Relaxed structures: Mg6Bi2N

One point defect at a time was put into Mg6Bi2N: Mg vacancy; Mg-on-Bi antisite. The perfect cell has 36 atoms. Its lattice was held, and the atoms relaxed.

A neutral Mg vacancy in Mg6Bi2N (Fm-3m), 36-atom cell, relaxed in r2SCAN (VASP):
{"group": "P4mm", "cell": {"a": 9.012, "c": 9.012}, "sites": [["Bi", "4d", 0.2462, 0.2462, 0.7512], ["Bi", "4d", 0.2522, 0.2522, 0.2513], ["Mg", "1a", 0, 0, 0.246], ["Mg", "1a", 0, 0, 0.7635], ["Mg", "1b", 0.5, 0.5, 0.7391], ["Mg", "2c", 0, 0.5, 0.2575], ["Mg", "2c", 0, 0.5, 0.7424], ["Mg", "4e", 0, 0.2417, 0.0045], ["Mg", "4e", 0, 0.2578, 0.4996], ["Mg", "4f", 0.2425, 0.5, 0.4956], ["Mg", "4f", 0.2699, 0.5, 0.0068], ["N", "1a", 0, 0, 0.0056], ["N", "1b", 0.5, 0.5, 0.9681], ["N", "2c", 0, 0.5, 0.4996]]}

A neutral Mg vacancy in Mg6Bi2N (Fm-3m), 36-atom cell, relaxed in PBEsol (VASP):
{"group": "P4mm", "cell": {"a": 9.005, "c": 9.005}, "sites": [["Bi", "4d", 0.2464, 0.2464, 0.7513], ["Bi", "4d", 0.2527, 0.2527, 0.2512], ["Mg", "1a", 0, 0, 0.247], ["Mg", "1a", 0, 0, 0.7635], ["Mg", "1b", 0.5, 0.5, 0.7387], ["Mg", "2c", 0, 0.5, 0.2571], ["Mg", "2c", 0, 0.5, 0.7427], ["Mg", "4e", 0, 0.2421, 0.0047], ["Mg", "4e", 0, 0.2574, 0.4994], ["Mg", "4f", 0.243, 0.5, 0.4958], ["Mg", "4f", 0.2692, 0.5, 0.0064], ["N", "1a", 0, 0, 0.0061], ["N", "1b", 0.5, 0.5, 0.9681], ["N", "2c", 0, 0.5, 0.4996]]}

A neutral Mg-on-Bi antisite in Mg6Bi2N (Fm-3m), 36-atom cell, relaxed in r2SCAN (VASP):
{"group": "P-43m", "cell": {"a": 9.012}, "sites": [["Bi", "1a", 0, 0, 0], ["Bi", "3c", 0, 0.5, 0.5], ["Bi", "3d", 0, 0, 0.5], ["Mg", "1b", 0.5, 0.5, 0.5], ["Mg", "12i", 0.01, 0.2507, 0.7493], ["Mg", "12i", 0.2586, 0.2586, 0.5062], ["N", "4e", 0.2505, 0.2505, 0.7495]]}

A neutral Mg-on-Bi antisite in Mg6Bi2N (Fm-3m), 36-atom cell, relaxed in PBEsol (VASP):
{"group": "P-43m", "cell": {"a": 9.005}, "sites": [["Bi", "1a", 0, 0, 0], ["Bi", "3c", 0, 0.5, 0.5], ["Bi", "3d", 0, 0, 0.5], ["Mg", "1b", 0.5, 0.5, 0.5], ["Mg", "12i", 0.0097, 0.2506, 0.7494], ["Mg", "12i", 0.257, 0.257, 0.5055], ["N", "4e", 0.2512, 0.2512, 0.7488]]}
